Tetragonal Ti3Ta2Co4Cu from first principles

Ti3Ta2Co4Cu was modelled from Ti3Ta2Ru4Cu (P4mm; itself made from TiRu by substitution) by replacing Ru by Co.

VASP relaxed the cell in PBEsol, with PBE PAW potentials (Ti_sv, Co, Cu, Ta_pv), a 500 eV cutoff, Gaussian smearing of 0.1 eV. That geometry also served for r2SCAN (VASP). A copy was also relaxed with the machine-learned potential MACE-MPA-0.

Computing times, on virtual CPUs of a shared server
Method | k-points | One run
PBEsol (VASP) | 11×11×2 | 3.1 min on 12 CPUs
r2SCAN (VASP) | 11×11×2 | 12 min on 16 CPUs
MACE-MPA-0 | n/a | under 1 s on 1 CPU
One run is the wall time to compute the 10-atom cell from scratch, at fixed geometry with those k-points, plus any analysis of its bands, orbitals and charges, which differs between methods.

The spins were started parallel, and another order may lie lower.

{"space_group": "P4mm (No. 99)", "abc_angstrom": [2.962, 2.962, 15.18], "angles": [90, 90, 90], "sites": [["Ti", "1a", 0, 0, 0.4144], ["Ti", "1a", 0, 0, 0.6027], ["Ti", "1a", 0, 0, 0.7917], ["Cu", "1b", 0.5, 0.5, 0.3144], ["Co", "1b", 0.5, 0.5, 0.0936], ["Co", "1b", 0.5, 0.5, 0.5071], ["Co", "1b", 0.5, 0.5, 0.6976], ["Co", "1b", 0.5, 0.5, 0.8865], ["Ta", "1a", 0, 0, 0.9919], ["Ta", "1a", 0, 0, 0.2001]]}

Property | Method and value
Formation energy (eV/atom) | PBEsol gives −0.226, MACE-MPA-0 gives −0.227
Spin moment per atom (μB) | PBEsol gives 0.24, r2SCAN gives 0.47
Volume per atom (Å³) | PBEsol gives 13.32, MACE-MPA-0 gives 13.79
Bulk modulus (GPa) | MACE-MPA-0 gives 171

It has no band gap in PBEsol, and the states at the Fermi level are mainly Co d and Ti d.

At 0 K, MACE-MPA-0 finds no imaginary vibration in a supercell of 40 atoms.